Computed properties of K2ScSbS4 (P2/m)

K2ScSbS4 was derived from K2ScSbTe4 (P2/m) by replacing Te by S.

r2SCAN: meta-GGA DFT (our DFT code), gave the structure
HSE06: hybrid DFT (our DFT code), at the r2SCAN geometry
PBEsol: plane-wave DFT (our DFT code), relaxed for itself

Computing times, on virtual CPUs of a shared AMD EPYC server
Method | k-points | One run
r2SCAN (our DFT code) | 4×6×3 | 37 s on 1 CPU
PBEsol (our DFT code) | 4×6×3 | 36 s on 1 CPU
r2SCAN+rVV10 (VASP) | 4×6×3 | not given
HLE17 (VASP) | 4×6×3 | not given
HISS (our DFT code) | 2×4×2 | 46 s on 1 CPU
HSE06 (our DFT code) | 2×4×2 | 38 s on 1 CPU
One run is the wall time to compute the 8-atom cell from scratch, at fixed geometry with those k-points, plus any analysis of its bands, orbitals and charges, which differs between methods.

Spin-orbit coupling is left out of the properties listed below, though the crystal holds Sb. The formation energy's elemental references include the S8 molecule.

The crystal is monoclinic (P2/m). Its primitive cell in extended XYZ format, in Å:
8
Lattice="6.8879 0 0.006 0 3.9266 0 -2.232 0 7.2572" pbc="T T T"
K 0 0 0
K 3.444 1.963 0.003
Sc -1.116 1.963 3.629
Sb 2.328 0 3.632
S -0.034 0 5.041
S 4.69 0 2.222
S 1.069 1.963 2.174
S 3.587 1.963 5.089

K has 6 S at 3.12 to 3.22 Å; Sc has 6 S at 2.63 to 2.65 Å; Sb has 6 S at 2.75 Å.

Band gap (eV): r2SCAN gives 1.70, HSE06 gives 2.12, PBEsol gives 1.40
Formation energy (eV/atom): r2SCAN gives −1.435, PBEsol gives −1.281
Volume per atom (Å³): r2SCAN gives 24.54, PBEsol gives 23.84
Mean static permittivity: PBEsol gives 24.5
Bulk modulus (GPa): PBEsol gives 48
Harmonic-mean electron mass (m_e): r2SCAN gives 0.899, PBEsol gives 0.810

In r2SCAN the gap is indirect; the valence edge is mainly S p and Sb s; the conduction edge is mainly Sc d.

At 0 K, r2SCAN finds no imaginary vibration at the zone centre, though the machine-learned potential SevenNet-0+D3(BJ) finds it unstable, with imaginary vibration at the zone centre (down to 28i cm⁻¹).